Relaxed structures: V2O5

In V2O5, every V atom was replaced by Nb or Ta. Each began in the structure of V2O5, and the atoms and the lattice relaxed within its symmetry.

V2O5 (Pnma), relaxed in r2SCAN (VASP) (doubtful: the result may have an error that comes from the set-up or the analysis):
{"group": "Pnma", "cell": {"a": 9.969, "b": 3.568, "c": 10.003}, "sites": [["O", "4c", 0.0037, 0.75, 0.7543], ["O", "4c", 0.0629, 0.75, 0.0438], ["O", "4c", 0.0709, 0.25, 0.5362], ["O", "4c", 0.2092, 0.75, 0.3814], ["O", "4c", 0.2439, 0.25, 0.1392], ["V", "4c", 0.0701, 0.25, 0.1049], ["V", "4c", 0.1252, 0.75, 0.5158]]}

V2O5 (Pnma), relaxed in PBEsol (GPAW) (doubtful: the result may have an error that comes from the set-up or the analysis):
{"group": "Pnma", "cell": {"a": 10.015, "b": 3.565, "c": 10.167}, "sites": [["O", "4c", 0.0005, 0.25, 0.2404], ["O", "4c", 0.064, 0.75, 0.0416], ["O", "4c", 0.0709, 0.25, 0.5344], ["O", "4c", 0.2069, 0.75, 0.3801], ["O", "4c", 0.2458, 0.25, 0.1348], ["V", "4c", 0.0718, 0.25, 0.1022], ["V", "4c", 0.1253, 0.75, 0.5123]]}

Nb2O5 (Pnma), relaxed in r2SCAN (VASP) (doubtful: the result may have an error that comes from the set-up or the analysis):
{"group": "Pnma", "cell": {"a": 10.334, "b": 3.802, "c": 10.022}, "sites": [["Nb", "4c", 0.086, 0.25, 0.1078], ["Nb", "4c", 0.1203, 0.75, 0.5647], ["O", "4c", 0.0106, 0.75, 0.7444], ["O", "4c", 0.0585, 0.75, 0.0562], ["O", "4c", 0.0664, 0.25, 0.5425], ["O", "4c", 0.243, 0.25, 0.9544], ["O", "4c", 0.2458, 0.25, 0.2005]]}

Ta2O5 (Pnma), unstable to distortion according to a learned potential, relaxed in r2SCAN (VASP) (doubtful: two programs disagree under PBEsol):
{"group": "Pnma", "cell": {"a": 10.325, "b": 3.809, "c": 9.956}, "sites": [["O", "4c", 0.0008, 0.75, 0.7496], ["O", "4c", 0.0609, 0.75, 0.0521], ["O", "4c", 0.0615, 0.25, 0.5511], ["O", "4c", 0.2494, 0.25, 0.965], ["O", "4c", 0.2498, 0.25, 0.2107], ["Ta", "4c", 0.1033, 0.25, 0.0911], ["Ta", "4c", 0.1051, 0.75, 0.5888]]}

Ta2O5 (Pnma), unstable to distortion according to a learned potential, relaxed in PBEsol (GPAW) (doubtful: two programs disagree under PBEsol):
{"group": "Pnma", "cell": {"a": 10.281, "b": 3.808, "c": 9.975}, "sites": [["O", "4c", 0.0003, 0.75, 0.7499], ["O", "4c", 0.0608, 0.75, 0.0517], ["O", "4c", 0.0611, 0.25, 0.5513], ["O", "4c", 0.2497, 0.25, 0.9645], ["O", "4c", 0.2499, 0.25, 0.2107], ["Ta", "4c", 0.1037, 0.25, 0.09], ["Ta", "4c", 0.1044, 0.75, 0.5892]]}

Ta2O5 (Pnma), held on the lattice of V2O5, relaxed in r2SCAN (VASP) (doubtful: the result may have an error that comes from the set-up or the analysis):
{"group": "Pnma", "cell": {"a": 9.969, "b": 3.567, "c": 10.009}, "sites": [["O", "4c", 0.0089, 0.75, 0.7341], ["O", "4c", 0.0454, 0.75, 0.0624], ["O", "4c", 0.07, 0.25, 0.5303], ["O", "4c", 0.2292, 0.25, 0.9636], ["O", "4c", 0.2469, 0.25, 0.2142], ["Ta", "4c", 0.0888, 0.25, 0.1106], ["Ta", "4c", 0.1204, 0.75, 0.5745]]}

Ta2O5 (Pnma), held on the lattice of V2O5, relaxed in PBEsol (GPAW) (doubtful: the result may have an error that comes from the set-up or the analysis):
{"group": "Pnma", "cell": {"a": 10.017, "b": 3.565, "c": 10.186}, "sites": [["O", "4c", 0.0053, 0.75, 0.7379], ["O", "4c", 0.0413, 0.75, 0.0643], ["O", "4c", 0.067, 0.25, 0.5349], ["O", "4c", 0.2347, 0.25, 0.9695], ["O", "4c", 0.2477, 0.25, 0.2151], ["Ta", "4c", 0.0939, 0.25, 0.1063], ["Ta", "4c", 0.1149, 0.75, 0.5832]]}
